Relaxed structures: HfTi2GeO8

In HfTi2GeO8, every Ti atom was replaced by Zr or Sn. Each began in the structure of HfTi2GeO8, and the atoms and the lattice relaxed within its symmetry.

HfTi2GeO8 (P2/m), relaxed in HSE06 (VASP):
{"group": "P2/m", "cell": {"a": 4.579, "b": 3.005, "c": 9.209, "beta": 90.26}, "sites": [["Ge", "1f", 0, 0.5, 0.5], ["Hf", "1b", 0, 0.5, 0], ["O", "2m", 0.1878, 0, 0.4065], ["O", "2m", 0.2112, 0, 0.8962], ["O", "2n", 0.2961, 0.5, 0.6416], ["O", "2n", 0.3128, 0.5, 0.1673], ["Ti", "2m", 0.4994, 0, 0.2626]]}

HfTi2GeO8 (P2/m), relaxed in PBEsol (VASP):
{"group": "P2/m", "cell": {"a": 4.592, "b": 3.006, "c": 9.227, "beta": 90.3}, "sites": [["Ge", "1f", 0, 0.5, 0.5], ["Hf", "1b", 0, 0.5, 0], ["O", "2m", 0.1878, 0, 0.4056], ["O", "2m", 0.2125, 0, 0.8968], ["O", "2n", 0.2975, 0.5, 0.642], ["O", "2n", 0.3107, 0.5, 0.1667], ["Ti", "2m", 0.4985, 0, 0.2617]]}

HfTi2GeO8 (P2/m), relaxed in r2SCAN (VASP):
{"group": "P2/m", "cell": {"a": 4.594, "b": 3.015, "c": 9.233, "beta": 90.27}, "sites": [["Ge", "1f", 0, 0.5, 0.5], ["Hf", "1b", 0, 0.5, 0], ["O", "2m", 0.1875, 0, 0.4063], ["O", "2m", 0.2114, 0, 0.8966], ["O", "2n", 0.296, 0.5, 0.6414], ["O", "2n", 0.3112, 0.5, 0.1667], ["Ti", "2m", 0.4992, 0, 0.2622]]}

HfTi2GeO8 (P2/m), relaxed in N12 (VASP):
{"group": "P2/m", "cell": {"a": 4.569, "b": 2.993, "c": 9.177, "beta": 90.25}, "sites": [["Ge", "1f", 0, 0.5, 0.5], ["Hf", "1b", 0, 0.5, 0], ["O", "2m", 0.1881, 0, 0.4063], ["O", "2m", 0.2105, 0, 0.897], ["O", "2n", 0.2958, 0.5, 0.6419], ["O", "2n", 0.3123, 0.5, 0.1666], ["Ti", "2m", 0.4992, 0, 0.2619]]}

HfZr2GeO8 (P2/m), relaxed in HSE06 (VASP):
{"group": "P2/m", "cell": {"a": 4.727, "b": 3.163, "c": 9.478, "beta": 91.08}, "sites": [["Ge", "1f", 0, 0.5, 0.5], ["Hf", "1b", 0, 0.5, 0], ["O", "2m", 0.1827, 0, 0.4106], ["O", "2m", 0.1956, 0, 0.9015], ["O", "2n", 0.2805, 0.5, 0.638], ["O", "2n", 0.3097, 0.5, 0.1601], ["Zr", "2m", 0.496, 0, 0.7381]]}

HfZr2GeO8 (P2/m), relaxed in r2SCAN (VASP):
{"group": "P2/m", "cell": {"a": 4.74, "b": 3.169, "c": 9.501, "beta": 91.04}, "sites": [["Ge", "1f", 0, 0.5, 0.5], ["Hf", "1b", 0, 0.5, 0], ["O", "2m", 0.1824, 0, 0.4102], ["O", "2m", 0.1961, 0, 0.9018], ["O", "2n", 0.2811, 0.5, 0.6379], ["O", "2n", 0.3081, 0.5, 0.1597], ["Zr", "2m", 0.4964, 0, 0.7385]]}

HfZr2GeO8 (P2/m), relaxed in N12 (VASP):
{"group": "P2/m", "cell": {"a": 4.707, "b": 3.146, "c": 9.432, "beta": 91.04}, "sites": [["Ge", "1f", 0, 0.5, 0.5], ["Hf", "1b", 0, 0.5, 0], ["O", "2m", 0.1827, 0, 0.41], ["O", "2m", 0.1959, 0, 0.902], ["O", "2n", 0.2823, 0.5, 0.6384], ["O", "2n", 0.3086, 0.5, 0.1597], ["Zr", "2m", 0.4968, 0, 0.7388]]}

HfSn2GeO8 (P2/m), relaxed in HSE06 (VASP):
{"group": "P2/m", "cell": {"a": 4.674, "b": 3.126, "c": 9.383, "beta": 90.53}, "sites": [["Ge", "1f", 0, 0.5, 0.5], ["Hf", "1b", 0, 0.5, 0], ["O", "2m", 0.1819, 0, 0.4109], ["O", "2m", 0.1968, 0, 0.8988], ["O", "2n", 0.2865, 0.5, 0.6387], ["O", "2n", 0.3096, 0.5, 0.161], ["Sn", "2m", 0.4949, 0, 0.7374]]}

HfSn2GeO8 (P2/m), relaxed in r2SCAN (VASP):
{"group": "P2/m", "cell": {"a": 4.684, "b": 3.135, "c": 9.397, "beta": 90.5}, "sites": [["Ge", "1f", 0, 0.5, 0.5], ["Hf", "1b", 0, 0.5, 0], ["O", "2m", 0.1816, 0, 0.4105], ["O", "2m", 0.197, 0, 0.899], ["O", "2n", 0.2869, 0.5, 0.6387], ["O", "2n", 0.3087, 0.5, 0.1605], ["Sn", "2m", 0.4949, 0, 0.7377]]}

HfSn2GeO8 (P2/m), relaxed in N12 (VASP):
{"group": "P2/m", "cell": {"a": 4.662, "b": 3.121, "c": 9.351, "beta": 90.51}, "sites": [["Ge", "1f", 0, 0.5, 0.5], ["Hf", "1b", 0, 0.5, 0], ["O", "2m", 0.1812, 0, 0.4108], ["O", "2m", 0.196, 0, 0.8996], ["O", "2n", 0.2872, 0.5, 0.639], ["O", "2n", 0.3086, 0.5, 0.1602], ["Sn", "2m", 0.4951, 0, 0.738]]}

HfZr2GeO8 (P2/m), held on the lattice of HfTi2GeO8, relaxed in HSE06 (VASP):
{"group": "P2/m", "cell": {"a": 4.58, "b": 3.005, "c": 9.207, "beta": 90.26}, "sites": [["Ge", "1f", 0, 0.5, 0.5], ["Hf", "1b", 0, 0.5, 0], ["O", "2m", 0.2103, 0, 0.4263], ["O", "2m", 0.2329, 0, 0.9156], ["O", "2n", 0.2444, 0.5, 0.6544], ["O", "2n", 0.2745, 0.5, 0.1734], ["Zr", "2m", 0.4948, 0, 0.7375]]}

HfZr2GeO8 (P2/m), held on the lattice of HfTi2GeO8, relaxed in PBEsol (VASP):
{"group": "P2/m", "cell": {"a": 4.592, "b": 3.006, "c": 9.227, "beta": 90.3}, "sites": [["Ge", "1f", 0, 0.5, 0.5], ["Hf", "1b", 0, 0.5, 0], ["O", "2m", 0.2155, 0, 0.4282], ["O", "2m", 0.2379, 0, 0.9182], ["O", "2n", 0.2401, 0.5, 0.6577], ["O", "2n", 0.2694, 0.5, 0.1754], ["Zr", "2m", 0.4948, 0, 0.7381]]}

HfZr2GeO8 (P2/m), held on the lattice of HfTi2GeO8, relaxed in r2SCAN (VASP):
{"group": "P2/m", "cell": {"a": 4.594, "b": 3.015, "c": 9.233, "beta": 90.27}, "sites": [["Ge", "1f", 0, 0.5, 0.5], ["Hf", "1b", 0, 0.5, 0], ["O", "2m", 0.2125, 0, 0.4273], ["O", "2m", 0.2348, 0, 0.9169], ["O", "2n", 0.2418, 0.5, 0.6557], ["O", "2n", 0.2717, 0.5, 0.1741], ["Zr", "2m", 0.4948, 0, 0.7377]]}

HfZr2GeO8 (P2/m), held on the lattice of HfTi2GeO8, relaxed in N12 (VASP):
{"group": "P2/m", "cell": {"a": 4.569, "b": 2.993, "c": 9.175, "beta": 90.25}, "sites": [["Ge", "1f", 0, 0.5, 0.5], ["Hf", "1b", 0, 0.5, 0], ["O", "2m", 0.2084, 0, 0.4247], ["O", "2m", 0.2314, 0, 0.9153], ["O", "2n", 0.2487, 0.5, 0.6532], ["O", "2n", 0.2744, 0.5, 0.1726], ["Zr", "2m", 0.4959, 0, 0.7381]]}
